Relaxed structures: BiInSe3

Sheets with different numbers of (0001) layers were taken from layered BiInSe3, stacked as in the bulk. Each sheet stands free in vacuum, and its atoms and in-plane lattice relaxed.

BiInSe3 (R3m), relaxed in PBE+D3(BJ):
{"group": "R3m", "cell": {"a": 4.058, "c": 27.987}, "sites": [["Bi", "3a", 0, 0, 0.6007], ["In", "3a", 0, 0, 0.4015], ["Se", "3a", 0, 0, 0.0054], ["Se", "3a", 0, 0, 0.2103], ["Se", "3a", 0, 0, 0.7822]]}

A sheet of BiInSe3 (R3m), 1 layer, relaxed in PBE+D3(BJ):
5
Lattice="4.0447 0 0 -2.0224 3.5029 0 0 0 19.6765" pbc="T T F"
Se 2.022 1.168 6.484
In 0 2.335 7.802
Se 0 0 9.6
Bi 2.022 1.168 11.581
Se 0 2.335 13.196

A sheet of BiInSe3 (R3m), 2 layers, relaxed in PBE+D3(BJ):
10
Lattice="4.0535 0 0 -2.0267 3.5104 0 0 0 29.0054" pbc="T T F"
Se 2.027 1.17 6.478
In 0 2.34 7.792
Se 0 0 9.585
Bi 2.027 1.17 11.558
Se 0 2.34 13.168
Se 0 0 15.842
In 2.027 1.17 17.156
Se 0 2.34 18.941
Bi 0 0 20.921
Se 2.027 1.17 22.53

A sheet of BiInSe3 (R3m), 3 layers, relaxed in PBE+D3(BJ):
15
Lattice="4.0571 0 0 -2.0286 3.5136 0 0 0 38.3343" pbc="T T F"
Se 2.029 1.171 6.489
In 0 2.342 7.801
Se 0 0 9.592
Bi 2.029 1.171 11.564
Se 0 2.342 13.171
Se 0 0 15.834
In 2.029 1.171 17.145
Se 0 2.342 18.926
Bi 0 0 20.9
Se 2.029 1.171 22.505
Se 0 2.342 25.167
In 0 0 26.479
Se 2.029 1.171 28.262
Bi 0 2.342 30.241
Se 0 0 31.847
